Relaxed structures: HfPdSi

In HfPdSi, one Pd atom in 8 was replaced by Cu, Zn or Ag. All runs used one cell of 24 atoms, in which the atoms and the lattice relaxed.

Cu substituting for Pd in HfPdSi (Pnma), 1 in 8, relaxed in PBEsol (GPAW):
24
Lattice="-6.5073 3.8666 0.0054 6.5073 3.8666 -0.0054 0.0063 -3.8666 -7.5019" pbc="T T T"
Pd -2.312 0.961 -7.032
Pd 4.195 0.972 -7.037
Si -4.818 0.97 -6.57
Si 1.69 0.964 -6.576
Hf -0.181 -0.967 -6.157
Hf -0.171 2.9 -6.162
Hf -3.407 2.9 -5.09
Hf 3.075 2.9 -5.103
Si 4.958 0.948 -4.665
Si -1.549 0.986 -4.66
Pd 0.928 0.976 -4.209
Pd 0.928 4.824 -4.209
Pd -0.934 -0.967 -3.288
Cu -0.949 2.9 -3.302
Si -4.93 2.9 -2.822
Si 1.551 2.9 -2.821
Hf -3.073 0.96 -2.392
Hf 3.434 0.973 -2.398
Hf 0.178 0.974 -1.359
Hf 0.178 4.826 -1.359
Si -1.684 2.9 -0.97
Si 4.827 2.9 -0.929
Pd -4.186 2.9 -0.454
Pd 2.329 2.9 -0.458

Zn substituting for Pd in HfPdSi (Pnma), 1 in 8, relaxed in PBEsol (GPAW):
24
Lattice="-6.515 3.8704 0.0023 6.515 3.8704 -0.0023 0.0026 -3.8704 -7.5287" pbc="T T T"
Pd -2.316 0.971 -7.062
Pd 4.199 0.964 -7.064
Si -4.82 0.975 -6.595
Si 1.695 0.96 -6.597
Hf -0.173 -0.968 -6.177
Hf -0.178 2.903 -6.209
Hf -3.401 2.903 -5.109
Hf 3.056 2.903 -5.121
Si -1.554 0.958 -4.703
Si 4.961 0.977 -4.705
Pd 0.939 0.979 -4.23
Pd 0.939 4.827 -4.23
Pd -0.938 -0.968 -3.3
Zn -0.968 2.903 -3.298
Si -4.945 2.903 -2.841
Si 1.572 2.903 -2.82
Hf -3.076 0.965 -2.402
Hf 3.439 0.97 -2.404
Hf 0.184 0.982 -1.351
Hf 0.184 4.824 -1.351
Si -1.717 2.903 -0.925
Si 4.829 2.903 -0.939
Pd -4.213 2.903 -0.456
Pd 2.333 2.903 -0.457

Ag substituting for Pd in HfPdSi (Pnma), 1 in 8, relaxed in PBEsol (GPAW):
24
Lattice="-6.532 3.8777 -0.0119 6.532 3.8777 0.0119 -0.0139 -3.8777 -7.5481" pbc="T T T"
Pd -2.35 0.975 -7.095
Pd 4.182 0.963 -7.083
Si -4.853 0.969 -6.618
Si 1.679 0.97 -6.606
Hf -0.182 -0.969 -6.189
Hf -0.196 2.908 -6.22
Hf -3.45 2.908 -5.144
Hf 3.054 2.908 -5.134
Si -1.593 0.938 -4.743
Si 4.939 1.001 -4.731
Pd 0.929 0.97 -4.232
Pd 0.929 4.847 -4.232
Pd -0.942 -0.969 -3.304
Ag -0.959 2.908 -3.315
Si -4.953 2.908 -2.852
Si 1.602 2.908 -2.821
Hf -3.09 0.962 -2.416
Hf 3.442 0.977 -2.404
Hf 0.19 0.964 -1.342
Hf 0.19 4.852 -1.342
Si -1.706 2.908 -0.898
Si 4.844 2.908 -0.93
Pd -4.208 2.908 -0.473
Pd 2.336 2.908 -0.451
